Relaxed structures: WMoS3Te

One point defect at a time was put into WMoS3Te: S vacancy (site 3 of 3); S-on-Mo antisite; Mo interstitial. The perfect cell has 24 atoms. Its lattice was held, and the atoms relaxed.

WMoS3Te (R3m), relaxed in r2SCAN+rVV10 (our DFT code):
{"group": "R3m", "cell": {"a": 3.255, "c": 38.619}, "sites": [["Mo", "3a", 0, 0, 0.0068], ["S", "3a", 0, 0, 0.3789], ["S", "3a", 0, 0, 0.7908], ["S", "3a", 0, 0, 0.8703], ["Te", "3a", 0, 0, 0.29], ["W", "3a", 0, 0, 0.4972]]}

WMoS3Te (R3m), relaxed in optB88-vdW (CP2K):
{"group": "R3m", "cell": {"a": 3.296, "c": 38.768}, "sites": [["Mo", "3a", 0, 0, 0.9928], ["S", "3a", 0, 0, 0.1298], ["S", "3a", 0, 0, 0.2095], ["S", "3a", 0, 0, 0.6205], ["Te", "3a", 0, 0, 0.7104], ["W", "3a", 0, 0, 0.503]]}

A neutral S vacancy (site 3 of 3) in WMoS3Te (R3m), 24-atom cell, spin-polarized, relaxed in r2SCAN+rVV10 (our DFT code):
{"group": "R3m", "cell": {"a": 6.511, "c": 38.619}, "sites": [["Mo", "3a", 0, 0, 0.4937], ["Mo", "9b", 0.0003, 0.5001, 0.4939], ["S", "3a", 0, 0, 0.1218], ["S", "3a", 0, 0, 0.7083], ["S", "9b", 0.0019, 0.5009, 0.6293], ["S", "9b", 0.1668, 0.3337, 0.455], ["S", "9b", 0.1694, 0.3388, 0.0417], ["Te", "3a", 0, 0, 0.2106], ["Te", "9b", 0.0008, 0.5004, 0.2106], ["W", "3a", 0, 0, 0.0022], ["W", "9b", 0.1698, 0.3395, 0.3354]]}

A neutral S vacancy (site 3 of 3) in WMoS3Te (R3m), 24-atom cell, spin-polarized, relaxed in rVV10 (our DFT code):
{"group": "R3m", "cell": {"a": 6.609, "c": 38.562}, "sites": [["Mo", "3a", 0, 0, 0.4931], ["Mo", "9b", 0.0003, 0.5002, 0.4934], ["S", "3a", 0, 0, 0.1209], ["S", "3a", 0, 0, 0.7092], ["S", "9b", 0.0016, 0.5008, 0.629], ["S", "9b", 0.1669, 0.3338, 0.4541], ["S", "9b", 0.1692, 0.3384, 0.0426], ["Te", "3a", 0, 0, 0.211], ["Te", "9b", 0.0009, 0.5005, 0.2111], ["W", "3a", 0, 0, 0.0025], ["W", "9b", 0.1698, 0.3395, 0.3358]]}

A neutral S-on-Mo antisite in WMoS3Te (R3m), 24-atom cell, relaxed in r2SCAN+rVV10 (our DFT code):
{"group": "R3m", "cell": {"a": 6.511, "c": 38.619}, "sites": [["Mo", "9b", 0.1676, 0.3353, 0.8278], ["S", "3a", 0, 0, 0.1231], ["S", "3a", 0, 0, 0.4736], ["S", "3a", 0, 0, 0.6304], ["S", "3a", 0, 0, 0.7097], ["S", "9b", 0.0002, 0.5001, 0.7099], ["S", "9b", 0.1668, 0.3336, 0.9638], ["S", "9b", 0.1747, 0.3493, 0.4534], ["Te", "3a", 0, 0, 0.2105], ["Te", "9b", 0.1674, 0.3349, 0.5462], ["W", "3a", 0, 0, 0.0034], ["W", "9b", 0.0003, 0.5001, 0.0035]]}

A neutral S-on-Mo antisite in WMoS3Te (R3m), 24-atom cell, relaxed in rVV10 (our DFT code):
{"group": "R3m", "cell": {"a": 6.609, "c": 38.562}, "sites": [["Mo", "9b", 0.1673, 0.3346, 0.8276], ["S", "3a", 0, 0, 0.1224], ["S", "3a", 0, 0, 0.4731], ["S", "3a", 0, 0, 0.63], ["S", "3a", 0, 0, 0.7103], ["S", "9b", 0.0002, 0.5001, 0.7106], ["S", "9b", 0.1668, 0.3336, 0.9633], ["S", "9b", 0.1759, 0.3518, 0.4526], ["Te", "3a", 0, 0, 0.2113], ["Te", "9b", 0.1672, 0.3344, 0.5469], ["W", "3a", 0, 0, 0.0035], ["W", "9b", 0.0003, 0.5002, 0.0036]]}

A neutral Mo interstitial in WMoS3Te (R3m), 24-atom cell, relaxed in r2SCAN+rVV10 (our DFT code):
{"group": "R3m", "cell": {"a": 6.511, "c": 38.619}, "sites": [["Mo", "3a", 0, 0, 0.4285], ["Mo", "3a", 0, 0, 0.9924], ["Mo", "9b", 0.1682, 0.3365, 0.3244], ["S", "3a", 0, 0, 0.1303], ["S", "3a", 0, 0, 0.2111], ["S", "3a", 0, 0, 0.6187], ["S", "9b", 0.0021, 0.5011, 0.2099], ["S", "9b", 0.0026, 0.5013, 0.6197], ["S", "9b", 0.1702, 0.3404, 0.4637], ["Te", "3a", 0, 0, 0.7084], ["Te", "9b", 0.1707, 0.3413, 0.0419], ["W", "3a", 0, 0, 0.5035], ["W", "9b", 0.1707, 0.3413, 0.8374]]}

A neutral Mo interstitial in WMoS3Te (R3m), 24-atom cell, relaxed in rVV10 (our DFT code):
{"group": "R3m", "cell": {"a": 6.609, "c": 38.562}, "sites": [["Mo", "3a", 0, 0, 0.4289], ["Mo", "3a", 0, 0, 0.9913], ["Mo", "9b", 0.1686, 0.3373, 0.3235], ["S", "3a", 0, 0, 0.1305], ["S", "3a", 0, 0, 0.2124], ["S", "3a", 0, 0, 0.6174], ["S", "9b", 0.0019, 0.5009, 0.2111], ["S", "9b", 0.0021, 0.501, 0.6184], ["S", "9b", 0.1709, 0.3418, 0.4639], ["Te", "3a", 0, 0, 0.7086], ["Te", "9b", 0.1701, 0.3402, 0.0418], ["W", "3a", 0, 0, 0.5043], ["W", "9b", 0.171, 0.342, 0.8382]]}

A neutral Mo interstitial in WMoS3Te (R3m), 24-atom cell, relaxed in optB88-vdW (CP2K):
{"group": "R3m", "cell": {"a": 6.592, "c": 38.768}, "sites": [["Mo", "3a", 0, 0, 0.0088], ["Mo", "3a", 0, 0, 0.5708], ["Mo", "9b", 0.0037, 0.5019, 0.0097], ["S", "3a", 0, 0, 0.3822], ["S", "3a", 0, 0, 0.7883], ["S", "3a", 0, 0, 0.8692], ["S", "9b", 0.0077, 0.5039, 0.8691], ["S", "9b", 0.1675, 0.3351, 0.7146], ["S", "9b", 0.1676, 0.3352, 0.1229], ["Te", "3a", 0, 0, 0.2913], ["Te", "9b", 0.0059, 0.5029, 0.2914], ["W", "3a", 0, 0, 0.496], ["W", "9b", 0.0082, 0.5041, 0.4954]]}
